Monoclinic SrCa3Pt4Ga2 from first principles

This crystal was built from Ca2Pt2Ga (Immm) by replacing 25% of the Ca by Sr in an ordered pattern.

Method
We optimised the atoms and lattice with plane-wave r2SCAN, keeping the symmetry. For comparison we relaxed it with the hybrid HISS, PBEsol and the machine-learned potential MACE-MPA-0.

Computing times, on virtual CPUs of a shared AMD EPYC server
Method | k-points | One run
r2SCAN | 6×6×5 | 2.9 min on 1 CPU
PBEsol | 6×6×5 | 1.8 min on 1 CPU
r2SCAN+SOC | 6×6×5 | 3.3 min on 2 CPUs
HISS | 6×6×5 | 1.8 min on 8 CPUs
MACE-MPA-0 | n/a | under 1 s on 1 CPU
One run is the wall time to compute the 10-atom cell from scratch, at fixed geometry with those k-points, plus any analysis of its bands, orbitals and charges, which differs between methods.

HISS tends to make a metal's bands too wide and its moments too large, so a GGA is often nearer to measurement. HISS is a doubly range-separated hybrid on PBE, with exact exchange only at middle range. The density of states is a broadened average over interpolated bands, and can be 20% or more from the value at the Fermi level itself.

Structure
The crystal is monoclinic (C2). Its primitive cell in POSCAR format:
SrCa3Pt4Ga2
1.0
-2.1133 2.8464 -4.5312
2.1133 -2.8464 -4.5312
-4.2213 -5.6887 0
Sr Ca Ga Pt
1 3 2 4
Direct
0.6988 0.6988 0
0.193 0.193 0.5
0.3067 0.3067 0
0.8061 0.8061 0.5
0.7473 0.2503 0.7498
0.2503 0.7473 0.2502
0.127 0.8783 0.8703
0.6242 0.3681 0.3766
0.3681 0.6242 0.6234
0.8783 0.127 0.1297

Stability
At 0 K, r2SCAN finds no imaginary vibration at the zone centre. Its r2SCAN energy of mixing from Ca2Pt2Ga and Sr2Pt2Ga in the Immm structure is +9 meV/atom.

Properties
Formation energy (eV/atom): r2SCAN gives −0.991, PBEsol gives −0.892, MACE-MPA-0 gives −0.933
Volume per atom (Å³): r2SCAN gives 21.78, HISS gives 21.96, PBEsol gives 21.28, MACE-MPA-0 gives 22.25
Bulk modulus (GPa): PBEsol gives 85, MACE-MPA-0 gives 71
Density of states within 0.4 eV of E_F (states/eV per atom): r2SCAN gives 0.40, HISS gives 0.32, PBEsol gives 0.44
Shear modulus (GPa): PBEsol gives 37, MACE-MPA-0 gives 34
Debye temperature from elasticity (K): PBEsol gives 247, MACE-MPA-0 gives 238

It has no band gap in r2SCAN. It has none in HISS either.